Relaxed structures from a DFT study of interstitial B in AlAs (F-43m)

They can include metastable forms, forms that only their symmetry keeps from distorting, and reference structures, such as a clean host or a free molecule. Many lattices were held, and may come from another functional.

A supercell with the defect (32 Al, 32 As and 1 B atoms, charge +1), relaxed in r2SCAN:
65
Lattice="0 11.3537 0 -11.3537 0 0 0 0 11.3537" pbc="T T T"
Al -5.638 0.015 0.02
Al -2.828 2.847 0.011
Al -8.496 2.873 0.02
Al -5.665 5.683 0.011
Al -0.083 0.165 0.169
Al -8.348 8.429 0.168
As -4.235 1.434 1.438
As -7.078 4.276 1.438
As -1.409 4.264 1.426
As -9.944 7.094 1.427
As -4.248 7.103 1.426
As -1.418 9.921 1.427
As -9.91 1.505 1.51
As -7.007 9.956 1.509
Al -2.838 5.674 2.835
Al -8.496 0.015 2.878
Al -2.828 0.006 2.851
Al -5.663 2.849 2.853
Al -0.009 2.884 2.888
Al -8.505 5.683 2.851
Al -11.348 8.517 2.856
Al -5.628 8.503 2.888
As -7.078 1.434 4.281
As -1.409 1.422 4.268
As -9.912 4.261 4.265
As -4.248 4.264 4.268
As -7.09 7.103 4.268
As -1.422 7.09 4.251
As -9.927 9.938 4.26
As -4.251 9.953 4.265
Al -0.012 5.635 5.64
Al -2.876 8.499 5.64
Al -5.665 0.006 5.688
Al -8.505 2.847 5.688
Al -2.838 2.83 5.678
Al -5.681 5.674 5.678
Al -8.523 8.516 5.67
Al -11.349 11.343 5.67
As -9.92 7.018 7.023
As -1.493 9.946 7.023
As -9.944 1.423 7.099
As -4.248 1.421 7.107
As -1.422 4.247 7.094
As -7.09 4.264 7.107
As -4.265 7.09 7.094
As -7.089 9.921 7.099
Al -0.267 8.244 8.248
Al -8.347 0.164 8.433
Al -11.348 2.852 8.522
Al -5.628 2.884 8.507
Al -2.876 5.635 8.504
Al -8.523 5.666 8.52
Al -5.66 8.517 8.522
Al -2.846 11.343 8.521
B -10.457 9.409 9.413
As -1.418 1.423 9.926
As -9.928 4.255 9.942
As -1.493 7.019 9.95
As -7.089 7.094 9.926
As -4.256 9.938 9.942
As -7.007 1.505 9.96
As -4.251 4.261 9.958
As -9.391 10.475 10.479
Al -11.349 5.666 11.347
Al -2.846 8.516 11.347

A supercell with the defect (108 Al, 108 As and 1 B atoms, charge +1), relaxed in r2SCAN:
217
Lattice="0 17.0306 0 -17.0306 0 0 0 0 17.0306" pbc="T T T"
Al -11.311 0.015 0.014
Al -5.683 0.002 0.002
Al -8.5 2.849 0.004
Al -2.848 2.845 0.001
Al -14.178 2.882 0.014
Al -11.343 5.693 0.004
Al -5.675 5.679 0.001
Al -0.003 5.683 0.004
Al -14.19 8.509 0.001
Al -8.513 8.518 0.001
Al -2.842 8.51 -0.001
Al -11.348 11.344 0.001
Al -5.683 11.351 -0.001
Al -8.51 14.189 0.004
Al -0.091 0.171 0.173
Al -14.021 14.102 0.173
As -9.914 1.435 1.435
As -4.258 1.417 1.417
As -12.757 4.279 1.435
As -7.087 4.263 1.425
As -1.424 4.262 1.42
As -15.612 7.097 1.421
As -9.929 7.105 1.425
As -4.259 7.097 1.42
As -12.775 9.935 1.417
As -7.096 9.934 1.42
As -1.42 9.933 1.417
As -15.629 12.766 1.421
As -9.931 12.769 1.42
As -4.259 12.772 1.417
As -7.096 15.611 1.421
As -1.427 15.594 1.421
As -15.592 1.515 1.514
As -12.678 15.631 1.514
Al -8.5 0.005 2.848
Al -2.849 0.002 2.846
Al -11.343 2.85 2.849
Al -5.672 2.842 2.842
Al -14.188 5.692 2.849
Al -8.511 5.682 2.842
Al -2.844 5.68 2.839
Al -11.35 8.521 2.842
Al -5.678 8.515 2.837
Al -0.003 8.513 2.839
Al -14.191 11.344 2.846
Al -8.512 11.348 2.839
Al -2.84 11.353 2.835
Al -5.679 14.19 2.839
Al -14.178 0.014 2.881
Al -0.015 2.903 2.902
Al -17.026 14.197 2.857
Al -11.29 14.178 2.902
As -12.757 1.435 4.278
As -7.088 1.426 4.263
As -1.424 1.42 4.262
As -15.6 4.291 4.291
As -9.927 4.265 4.265
As -4.256 4.259 4.259
As -12.767 7.105 4.263
As -7.094 7.098 4.259
As -1.421 7.095 4.255
As -15.614 9.931 4.258
As -9.933 9.937 4.259
As -4.259 9.934 4.251
As -12.772 12.769 4.262
As -7.097 12.771 4.255
As -1.421 12.772 4.255
As -15.608 15.615 4.267
As -9.901 15.623 4.291
As -4.261 15.608 4.258
Al -11.343 0.005 5.692
Al -5.675 0.002 5.679
Al -0.004 0.005 5.683
Al -14.188 2.849 5.692
Al -8.511 2.842 5.681
Al -2.844 2.84 5.68
Al -11.35 5.682 5.681
Al -5.678 5.676 5.676
Al -0.006 5.691 5.69
Al -14.191 8.517 5.679
Al -8.516 8.514 5.676
Al -2.845 8.511 5.669
Al -11.353 11.348 5.68
Al -5.682 11.347 5.669
Al -0.003 11.349 5.675
Al -14.188 14.189 5.682
Al -8.502 14.187 5.69
Al -2.843 14.189 5.675
As -15.612 1.421 7.097
As -9.929 1.426 7.105
As -4.259 1.421 7.096
As -12.767 4.263 7.105
As -7.094 4.259 7.098
As -1.421 4.256 7.095
As -15.607 7.093 7.094
As -9.933 7.098 7.098
As -4.26 7.093 7.093
As -12.772 9.933 7.096
As -7.1 9.933 7.093
As -1.425 9.926 7.085
As -15.613 12.768 7.092
As -9.937 12.771 7.095
As -4.267 12.767 7.085
As -12.771 15.611 7.097
As -7.099 15.616 7.094
As -1.424 15.609 7.092
Al -14.19 0.002 8.509
Al -8.514 0.002 8.517
Al -2.842 -0.001 8.509
Al -11.35 2.843 8.52
Al -5.678 2.838 8.514
Al -0.002 2.84 8.512
Al -14.191 5.679 8.517
Al -8.516 5.676 8.514
Al -2.845 5.67 8.51
Al -11.355 8.515 8.514
Al -5.684 8.508 8.508
Al -0.01 8.495 8.494
Al -14.193 11.35 8.509
Al -8.523 11.347 8.511
Al -2.854 11.338 8.495
Al -11.353 14.19 8.512
Al -5.698 14.183 8.494
Al -0.011 14.181 8.502
As -12.775 1.417 9.935
As -7.096 1.42 9.934
As -1.421 1.418 9.932
As -15.614 4.257 9.932
As -9.933 4.259 9.937
As -4.258 4.251 9.934
As -12.772 7.096 9.934
As -7.1 7.093 9.933
As -1.424 7.085 9.926
As -15.607 9.896 9.896
As -9.941 9.934 9.934
As -4.267 9.925 9.926
As -12.774 12.772 9.932
As -7.107 12.768 9.926
As -1.436 12.756 9.912
As -15.617 15.605 9.917
As -9.935 15.609 9.932
As -4.296 15.615 9.896
Al -11.348 0.001 11.345
Al -5.683 -0.001 11.35
Al -14.191 2.844 11.345
Al -8.512 2.84 11.348
Al -11.353 5.681 11.348
Al -5.681 5.67 11.347
Al -0.003 5.675 11.349
Al -14.193 8.509 11.349
Al -8.523 8.511 11.347
Al -2.854 8.496 11.338
Al -5.696 11.339 11.338
Al -0.025 11.282 11.281
Al -14.211 14.186 11.33
Al -8.517 14.189 11.349
Al -2.911 14.167 11.281
Al -0.006 17.011 11.33
Al -2.84 2.835 11.352
Al -11.357 11.353 11.352
As -15.611 12.674 12.674
As -1.518 15.611 12.674
As -15.629 1.418 12.767
As -9.93 1.42 12.769
As -4.26 1.417 12.772
As -12.772 4.262 12.768
As -7.097 4.255 12.771
As -1.42 4.254 12.772
As -15.613 7.092 12.768
As -9.937 7.095 12.771
As -4.266 7.085 12.768
As -12.775 9.932 12.772
As -7.107 9.926 12.768
As -1.436 9.912 12.757
As -9.938 12.772 12.772
As -4.28 12.757 12.757
As -12.774 15.594 12.767
As -7.101 15.61 12.768
Al -0.287 13.905 13.896
Al -14.025 0.167 14.104
Al -8.51 0.005 14.189
Al -5.679 2.839 14.189
Al -17.026 2.856 14.197
Al -11.291 2.902 14.176
Al -14.188 5.683 14.188
Al -8.502 5.69 14.186
Al -2.843 5.675 14.189
Al -11.353 8.513 14.189
Al -5.697 8.496 14.182
Al -0.011 8.503 14.181
Al -14.212 11.331 14.186
Al -8.517 11.35 14.189
Al -2.908 11.284 14.167
Al -11.337 14.197 14.197
Al -5.689 14.181 14.181
Al -2.862 17.011 14.186
B -16.15 15.073 15.063
As -7.096 1.421 15.611
As -1.426 1.418 15.594
As -12.68 1.513 15.63
As -15.608 4.267 15.615
As -9.902 4.29 15.623
As -4.26 4.258 15.609
As -12.771 7.097 15.611
As -7.098 7.094 15.616
As -1.424 7.092 15.61
As -15.618 9.917 15.605
As -9.935 9.932 15.609
As -4.295 9.898 15.616
As -1.513 12.679 15.61
As -12.774 12.766 15.594
As -7.101 12.769 15.61
As -9.926 15.615 15.615
As -4.275 15.605 15.606
As -15.089 16.135 16.143
Al -0.005 11.332 17.011
Al -2.86 14.187 17.011

A supercell with the defect (32 Al, 32 As and 1 B atoms, charge +1), relaxed in HSE06 with r2SCAN's correction to the forces for the k-mesh:
65
Lattice="0 11.3524 0 -11.3524 0 0 0 0 11.3524" pbc="T T T"
Al -5.653 0.006 0.004
Al -8.509 2.862 0.003
Al -0.105 0.16 0.158
Al -8.355 8.41 0.158
As -4.25 1.423 1.423
As -7.091 4.264 1.423
As -1.422 4.255 1.413
As -9.958 7.082 1.416
As -4.261 7.093 1.413
As -1.433 9.909 1.416
As -9.926 1.497 1.497
As -7.018 9.942 1.497
Al -2.841 -0.001 2.836
Al -5.675 2.84 2.838
Al -8.515 5.674 2.836
Al -2.85 5.665 2.821
Al -0.006 8.508 2.844
Al -8.51 0.006 2.861
Al -0.02 2.88 2.877
Al -5.636 8.495 2.877
As -1.435 7.08 4.238
As -9.939 9.928 4.247
As -7.092 1.423 4.265
As -1.422 1.414 4.254
As -9.923 4.255 4.255
As -4.261 4.254 4.254
As -7.101 7.092 4.254
As -4.26 9.944 4.255
Al -0.024 5.631 5.629
Al -2.884 8.491 5.629
Al -5.677 -0.001 5.673
Al -8.516 2.838 5.673
Al -2.85 2.823 5.664
Al -5.692 5.665 5.664
Al -8.534 8.505 5.655
Al -0.01 11.334 5.655
As -9.933 7.014 7.013
As -1.501 9.935 7.014
As -9.958 1.415 7.083
As -4.262 1.413 7.093
As -1.435 4.238 7.081
As -7.101 4.254 7.093
As -4.276 7.08 7.081
As -7.1 9.909 7.083
Al -0.26 8.255 8.251
Al -8.357 0.158 8.41
Al -0.006 2.846 8.507
Al -5.637 2.878 8.494
Al -2.883 5.631 8.491
Al -8.534 5.657 8.503
Al -5.669 8.508 8.507
Al -2.858 11.333 8.504
B -10.441 9.427 9.424
As -1.433 1.416 9.909
As -7.019 1.496 9.941
As -9.939 4.246 9.928
As -4.26 4.255 9.943
As -1.5 7.015 9.933
As -7.099 7.082 9.909
As -4.268 9.928 9.928
As -9.379 10.49 10.491
Al -2.841 2.839 11.35
Al -5.676 5.674 11.349
Al -0.01 5.657 11.331
Al -2.857 8.505 11.331

A supercell with the defect (32 Al, 32 As and 1 B atoms, charge +1), relaxed in PBEsol with r2SCAN's correction to the forces for the k-mesh:
65
Lattice="0 11.3638 0 -11.3638 0 0 0 0 11.3638" pbc="T T T"
As -10.032 1.442 1.443
As -4.289 1.401 1.402
As -7.122 4.234 1.402
As -1.456 4.244 1.396
As -10.001 7.063 1.404
As -4.279 7.067 1.396
As -7.081 9.855 1.443
As -1.46 9.886 1.404
Al -5.695 2.827 2.826
Al -8.538 5.658 2.813
Al -2.862 5.661 2.823
Al -0.019 8.503 2.837
Al -8.544 11.343 2.835
Al -2.865 11.349 2.813
Al -0.069 2.886 2.885
Al -5.637 8.454 2.885
As -7.122 1.401 4.235
As -1.456 1.395 4.245
As -4.279 4.244 4.245
As -7.128 7.067 4.245
As -1.443 7.08 4.244
As -9.964 9.923 4.247
As -9.959 4.271 4.272
As -4.251 9.927 4.272
Al -8.538 2.814 5.657
Al -2.862 2.823 5.66
Al -5.699 5.661 5.66
Al -0.024 5.693 5.693
Al -8.557 8.477 5.655
Al -2.829 8.499 5.693
Al -5.709 11.349 5.657
Al -0.045 11.329 5.655
As -10.001 1.403 7.064
As -4.279 1.395 7.068
As -7.128 4.244 7.068
As -1.443 4.243 7.081
As -9.981 7.119 7.12
As -4.28 7.08 7.081
As -7.119 9.886 7.064
As -1.404 9.906 7.12
Al -8.582 11.305 8.398
Al -0.019 2.838 8.502
Al -5.637 2.886 8.453
Al -8.557 5.656 8.476
Al -2.829 5.693 8.498
Al -5.684 8.503 8.502
Al -2.866 11.329 8.476
Al -11.272 8.614 8.613
As -7.081 1.442 9.856
As -1.46 1.403 9.887
As -9.964 4.246 9.923
As -4.251 4.271 9.928
As -7.119 7.063 9.887
As -1.404 7.119 9.907
B -10.032 9.855 9.855
As -4.277 9.923 9.923
As -8.927 10.959 10.96
Al -8.544 2.836 11.342
Al -2.865 2.814 11.348
Al -5.709 5.658 11.348
Al -0.045 5.656 11.328
Al -8.582 8.399 11.304
Al -2.866 8.477 11.328
Al -5.687 11.343 11.342
Al -0.124 11.305 11.304
